RbMnPbF7 (Cmcm)

The starting structure is that of RbCdZrF7 (Cmcm), with Cd replaced by Mn, and Zr replaced by Pb.

VASP relaxed the atoms and the lattice in PBE+U, with PBE PAW potentials (F, Mn_pv, Rb_sv, Pb_d), a 520 eV cutoff, Gaussian smearing of 0.05 eV, U = 3.9 eV on Mn d and 4×4×3 k-points along the computed cell's own vectors. r2SCAN was run once at that geometry, with no U, from the same starting spins. The spins are collinear and spin–orbit coupling is left out, so no moment has an orbital part. An atom's moment is the part within a sphere round it, so the atoms' moments needn't add up to the cell's. In a test, such moments on V to Ni lay typically 0.2 to 0.4 μB from measured ordered moments. In a test, a search of spin orders like the one below ended with antiparallel spins for three in four known antiferromagnets, and with parallel ones for seven in eight ferromagnets.

Computing times, on virtual CPUs of a shared server
Method | k-points | Work | Runs | Total CPU time
PBE+U (VASP) | 4×4×3 | 1 cell of 20 atoms, relaxed | 5 | 2.5 h
r2SCAN (VASP) | 4×4×3 | 1 cell of 20 atoms, fixed geometry | 1 | 77 min
A total includes any relaxation, mostly from another method's geometry, and further runs for band edges, spin states, other properties or references, whose cells and meshes can differ.

The PBE+U formation energy is against the pure elements, each relaxed by the same method but with no U on Mn. It includes the fitted corrections of Wang et al. (2021) that the Materials Project uses: −0.462 eV for each F and −1.668 eV for each Mn. In a test on known compounds, such values lay typically 0.05 eV per atom from measured enthalpies, and over 0.18 in one case of ten. It doesn't show whether the crystal is stable against other compounds.

The crystal is orthorhombic (Cmcm). Its 20-atom cell in fractional coordinates:
a, b, c = 6.606, 6.606, 8.497 Å; α, β, γ = 90°, 90°, 117.93°
F 0.8002 0.1998 0.9982
F 0.1671 0.4523 0.25
F 0.5477 0.8329 0.25
F 0.539 0.8363 0.75
F 0.1637 0.461 0.75
F 0.8002 0.1998 0.5018
F 0.4523 0.1671 0.75
F 0.8363 0.539 0.25
F 0.461 0.1637 0.25
F 0.9993 0.0007 0.25
F 0.1998 0.8002 0.4982
F 0.1998 0.8002 0.0018
F 0.0007 0.9993 0.75
F 0.8329 0.5477 0.75
Mn 0.8095 0.1905 0.75
Mn 0.1905 0.8095 0.25
Rb 0.5 0.5 0.5
Rb 0.5 0.5 0
Pb 0.8087 0.1913 0.25
Pb 0.1913 0.8087 0.75

Spin moments in μB, in the same order of atoms:
PBE+U: 0.00 −0.01 −0.01 0.00 0.00 0.00 0.01 0.00 0.00 0.01 0.00 0.00 −0.01 0.01 4.62 −4.62 0.00 0.00 0.01 −0.01
r2SCAN: 0.00 −0.01 −0.01 0.01 0.01 0.00 0.01 −0.01 −0.01 0.01 0.00 0.00 −0.01 0.01 4.51 −4.51 0.00 0.00 0.02 −0.02

Property | Method and value
Net spin moment of the 20-atom cell | PBE+U gives 0.00 μB, r2SCAN gives 0.00 μB
Formation energy | PBE+U gives −2.698 eV/atom
Volume | PBE+U gives 16.38 Å³ per atom

In PBE+U the state given has antiparallel spins that cancel, and a gap at the computed k-points. Its spins started with sizes of 5 μB on Mn. The crystal was first relaxed from a start with parallel spins, and one other pattern of signs was then tried at that geometry. That lay 11 meV per atom of Mn below the first state, so it was relaxed in its turn and is the one given. The first had parallel spins, with a net moment of 10.00 μB for this cell. An order that wasn't tried may lie lower. The relaxation kept the symmetry of the atoms and their starting spins. Any distortions of under 0.02 Å were then averaged out.